Crystal record: CdNi2F8 (I422)

The starting structure is that of CaCu2F8 (I422), with Cu replaced by Ni, and Ca replaced by Cd.

Method
VASP relaxed the atoms and the lattice in PBE+U, with PBE PAW potentials (F, Ni_pv, Cd), a 520 eV cutoff, Gaussian smearing of 0.05 eV, U = 6.2 eV on Ni d and 6×6×6 k-points along the computed cell's own vectors. r2SCAN was run once at that geometry, with no U, from the same starting spins. The spins are collinear and spin–orbit coupling is left out, so no moment has an orbital part. An atom's moment is the part within a sphere round it, so the atoms' moments needn't add up to the cell's. In a test, such moments on V to Ni lay typically 0.2 to 0.4 μB from measured ordered moments. In a test, a search of spin orders like the one below ended with antiparallel spins for three in four known antiferromagnets, and with parallel ones for seven in eight ferromagnets.

Computing times, on virtual CPUs of a shared server
Method | k-points | Work | Runs | Total CPU time
PBE+U (VASP) | 6×6×6 | 1 cell of 11 atoms, relaxed | 16 | 8.5 h
r2SCAN (VASP) | 6×6×6 | 1 cell of 11 atoms, fixed geometry | 1 | 66 min
A total includes any relaxation, mostly from another method's geometry, and further runs for band edges, spin states, other properties or references, whose cells and meshes can differ.

A machine-learned potential finds that the relaxed structure, once disturbed, distorts and gains about 48 meV per atom or more. The PBE+U formation energy is against the pure elements, each relaxed by the same method but with no U on Ni. It includes the fitted corrections of Wang et al. (2021) that the Materials Project uses: −0.462 eV for each F and −2.541 eV for each Ni. In a test on known compounds, such values lay typically 0.05 eV per atom from measured enthalpies, and over 0.18 in one case of ten. It doesn't show whether the crystal is stable against other compounds.

Structure
The crystal is tetragonal (I422). Its 11-atom cell in POSCAR format:
CdNi2F8
1.0
-2.6329 2.6329 5.2164
2.6329 -2.6329 5.2164
2.6329 2.6329 -5.2164
F Ni Cd
8 2 1
Direct
0.6949 0.1863 0.145
0.4501 0.9587 0.145
0.8137 0.3051 0.855
0.3051 0.4501 0.4914
0.0413 0.5499 0.855
0.5499 0.6949 0.5086
0.1863 0.0413 0.4914
0.9587 0.8137 0.5086
0.75 0.25 0.5
0.25 0.75 0.5
0 0 0

Spin moments in μB, in the same order of atoms:
PBE+U: −0.04 −0.04 −0.04 −0.04 −0.04 −0.04 −0.04 −0.04 1.15 1.15 −0.01
r2SCAN: −0.01 −0.01 −0.01 −0.01 −0.01 −0.01 −0.01 −0.01 1.00 1.00 0.00

Results
Net spin moment of the 11-atom cell: PBE+U gives 2.00 μB, r2SCAN gives 2.00 μB
Formation energy: PBE+U gives −1.956 eV/atom
Volume: PBE+U gives 13.15 Å³ per atom

In PBE+U the state given has parallel spins, and a gap at the computed k-points. Its spins started with sizes of 1 μB on Ni. The crystal was first relaxed from a start with parallel spins, and two other patterns of signs were then tried at that geometry. The first state is the one given. The nearest other had antiparallel spins that cancel, and lay within 1 meV per atom of Ni of it, above or below. So small a difference leaves the true order open. The same was done from high starting moments on Ni, which ended 72 meV per atom higher, with up to 2.3 μB on Ni. The relaxation kept the symmetry of the atoms and their starting spins. Any distortions of under 0.02 Å were then averaged out.